Relaxed structures: Sc6CoAg2

In Sc6CoAg2, one Sc atom in 18 (site 2 of 4) was replaced by Y or Zr. All runs used one cell of 27 atoms, in which the atoms and the lattice relaxed.

Sc6CoAg2 (Amm2), relaxed in r2SCAN:
{"group": "Amm2", "cell": {"a": 3.407, "b": 14.207, "c": 7.768}, "sites": [["Ag", "4e", 0.5, 0.1647, 0.9038], ["Co", "2a", 0, 0, 0.36], ["Sc", "2a", 0, 0, 0.0005], ["Sc", "2b", 0.5, 0, 0.6177], ["Sc", "4d", 0, 0.2007, 0.6093], ["Sc", "4e", 0.5, 0.1234, 0.2849]]}

Sc6CoAg2 (Amm2), relaxed in PBEsol:
{"group": "Amm2", "cell": {"a": 3.335, "b": 14.061, "c": 7.704}, "sites": [["Ag", "4e", 0.5, 0.1651, 0.9053], ["Co", "2a", 0, 0, 0.3625], ["Sc", "2a", 0, 0, 0.9994], ["Sc", "2b", 0.5, 0, 0.6184], ["Sc", "4d", 0, 0.1984, 0.6087], ["Sc", "4e", 0.5, 0.1248, 0.2829]]}

Sc6CoAg2 (Amm2), relaxed in HSE06:
{"group": "Amm2", "cell": {"a": 3.409, "b": 14.217, "c": 7.875}, "sites": [["Ag", "4e", 0.5, 0.164, 0.0999], ["Co", "2a", 0, 0, 0.6409], ["Sc", "2a", 0, 0, 0.9928], ["Sc", "2b", 0.5, 0, 0.3816], ["Sc", "4d", 0, 0.2055, 0.3938], ["Sc", "4e", 0.5, 0.1216, 0.7115]]}

Y substituting for Sc (site 2 of 4) in Sc6CoAg2 (Amm2), 1 in 18, relaxed in r2SCAN (doubtful: the cells may differ in a second way, such as a distortion that only some of them made, so their differences needn't come from the stated change):
{"group": "Amm2", "cell": {"a": 10.813, "b": 13.213, "c": 8.037}, "sites": [["Ag", "4d", 0, 0.1641, 0.9023], ["Ag", "8f", 0.3336, 0.1595, 0.8893], ["Co", "2b", 0.5, 0, 0.366], ["Co", "4c", 0.1689, 0, 0.3608], ["Sc", "2b", 0.5, 0, 0.0136], ["Sc", "4c", 0.17, 0, 0.0187], ["Sc", "4c", 0.3386, 0, 0.6264], ["Sc", "4d", 0, 0.1232, 0.2934], ["Sc", "4e", 0.5, 0.2185, 0.5928], ["Sc", "8f", 0.1714, 0.2193, 0.5933], ["Sc", "8f", 0.3344, 0.1227, 0.2959], ["Y", "2a", 0, 0, 0.6402]]}

Y substituting for Sc (site 2 of 4) in Sc6CoAg2 (Amm2), 1 in 18, relaxed in PBEsol (doubtful: it relaxed to a cell whose proportions differ from the given one's by over 8%):
{"group": "Amm2", "cell": {"a": 10.08, "b": 14.071, "c": 7.737}, "sites": [["Ag", "4d", 0, 0.1674, 0.9082], ["Ag", "8f", 0.3336, 0.1638, 0.902], ["Co", "2b", 0.5, 0, 0.3604], ["Co", "4c", 0.1699, 0, 0.3571], ["Sc", "2b", 0.5, 0, 0.0006], ["Sc", "4c", 0.1702, 0, 0.0075], ["Sc", "4c", 0.3364, 0, 0.6179], ["Sc", "4d", 0, 0.1244, 0.2839], ["Sc", "4e", 0.5, 0.2008, 0.6056], ["Sc", "8f", 0.1699, 0.2027, 0.6064], ["Sc", "8f", 0.3346, 0.1246, 0.2838], ["Y", "2a", 0, 0, 0.632]]}

Y substituting for Sc (site 2 of 4) in Sc6CoAg2 (Amm2), 1 in 18, relaxed in r2SCAN+rVV10 (doubtful: the cells may differ in a second way, such as a distortion that only some of them made, so their differences needn't come from the stated change):
{"group": "Amm2", "cell": {"a": 10.747, "b": 13.197, "c": 7.999}, "sites": [["Ag", "4e", 0.5, 0.1642, 0.9023], ["Ag", "8f", 0.1667, 0.1597, 0.8896], ["Co", "2a", 0, 0, 0.3671], ["Co", "4c", 0.3311, 0, 0.3617], ["Sc", "2a", 0, 0, 0.0122], ["Sc", "4c", 0.1618, 0, 0.627], ["Sc", "4c", 0.3301, 0, 0.0176], ["Sc", "4d", 0, 0.2174, 0.5935], ["Sc", "4e", 0.5, 0.1233, 0.2927], ["Sc", "8f", 0.1655, 0.1229, 0.2947], ["Sc", "8f", 0.3288, 0.2183, 0.5939], ["Y", "2b", 0.5, 0, 0.6407]]}

Y substituting for Sc (site 2 of 4) in Sc6CoAg2 (Amm2), 1 in 18, relaxed in HSE06 (doubtful: the cells may differ in a second way, such as a distortion that only some of them made, so their differences needn't come from the stated change):
{"group": "Amm2", "cell": {"a": 10.726, "b": 13.345, "c": 8.122}, "sites": [["Ag", "4e", 0.5, 0.1639, 0.8975], ["Ag", "8f", 0.1662, 0.1595, 0.8852], ["Co", "2a", 0, 0, 0.3619], ["Co", "4c", 0.3319, 0, 0.3559], ["Sc", "2a", 0, 0, 0.0202], ["Sc", "4c", 0.1605, 0, 0.628], ["Sc", "4c", 0.3304, 0, 0.023], ["Sc", "4d", 0, 0.2228, 0.5924], ["Sc", "4e", 0.5, 0.1221, 0.2962], ["Sc", "8f", 0.1661, 0.1216, 0.3003], ["Sc", "8f", 0.3292, 0.2228, 0.5932], ["Y", "2b", 0.5, 0, 0.6397]]}

Zr substituting for Sc (site 2 of 4) in Sc6CoAg2 (Amm2), 1 in 18, relaxed in r2SCAN:
{"group": "Amm2", "cell": {"a": 10.246, "b": 14.295, "c": 7.688}, "sites": [["Ag", "4d", 0, 0.1678, 0.9118], ["Ag", "8f", 0.3344, 0.1668, 0.9065], ["Co", "2b", 0.5, 0, 0.3608], ["Co", "4c", 0.1661, 0, 0.3618], ["Sc", "2b", 0.5, 0, 0.9998], ["Sc", "4c", 0.1658, 0, 0.9878], ["Sc", "4c", 0.3314, 0, 0.6176], ["Sc", "4d", 0, 0.1242, 0.2811], ["Sc", "4e", 0.5, 0.1973, 0.6112], ["Sc", "8f", 0.1635, 0.1925, 0.6155], ["Sc", "8f", 0.3333, 0.1232, 0.2806], ["Zr", "2a", 0, 0, 0.609]]}

Zr substituting for Sc (site 2 of 4) in Sc6CoAg2 (Amm2), 1 in 18, relaxed in PBEsol:
{"group": "Amm2", "cell": {"a": 10.017, "b": 14.083, "c": 7.672}, "sites": [["Ag", "4d", 0, 0.1673, 0.9115], ["Ag", "8f", 0.334, 0.1666, 0.9067], ["Co", "2b", 0.5, 0, 0.3632], ["Co", "4c", 0.1661, 0, 0.3646], ["Sc", "2b", 0.5, 0, 0.9992], ["Sc", "4c", 0.1658, 0, 0.9891], ["Sc", "4c", 0.3316, 0, 0.6186], ["Sc", "4d", 0, 0.1254, 0.2814], ["Sc", "4e", 0.5, 0.1968, 0.6095], ["Sc", "8f", 0.1639, 0.1929, 0.6129], ["Sc", "8f", 0.3331, 0.1246, 0.28], ["Zr", "2a", 0, 0, 0.6127]]}

Zr substituting for Sc (site 2 of 4) in Sc6CoAg2 (Amm2), 1 in 18, relaxed in r2SCAN+rVV10:
{"group": "Amm2", "cell": {"a": 10.22, "b": 14.224, "c": 7.656}, "sites": [["Ag", "4d", 0, 0.1676, 0.9113], ["Ag", "8f", 0.3343, 0.1669, 0.9063], ["Co", "2b", 0.5, 0, 0.3632], ["Co", "4c", 0.1663, 0, 0.3627], ["Sc", "2b", 0.5, 0, 0.999], ["Sc", "4c", 0.1657, 0, 0.9877], ["Sc", "4c", 0.3312, 0, 0.6192], ["Sc", "4d", 0, 0.1244, 0.2809], ["Sc", "4e", 0.5, 0.1972, 0.6107], ["Sc", "8f", 0.1635, 0.193, 0.6147], ["Sc", "8f", 0.3333, 0.1235, 0.2802], ["Zr", "2a", 0, 0, 0.6103]]}

Zr substituting for Sc (site 2 of 4) in Sc6CoAg2 (Amm2), 1 in 18, relaxed in HSE06:
{"group": "Amm2", "cell": {"a": 10.081, "b": 14.342, "c": 7.898}, "sites": [["Ag", "4d", 0, 0.1669, 0.9113], ["Ag", "8f", 0.3326, 0.1665, 0.9032], ["Co", "2b", 0.5, 0, 0.3553], ["Co", "4c", 0.1688, 0, 0.3764], ["Sc", "2b", 0.5, 0, 0.0035], ["Sc", "4c", 0.1651, 0, 0.9879], ["Sc", "4c", 0.3341, 0, 0.6173], ["Sc", "4d", 0, 0.1199, 0.2845], ["Sc", "4e", 0.5, 0.2029, 0.6078], ["Sc", "8f", 0.1611, 0.1953, 0.6127], ["Sc", "8f", 0.3323, 0.1213, 0.2799], ["Zr", "2a", 0, 0, 0.6103]]}
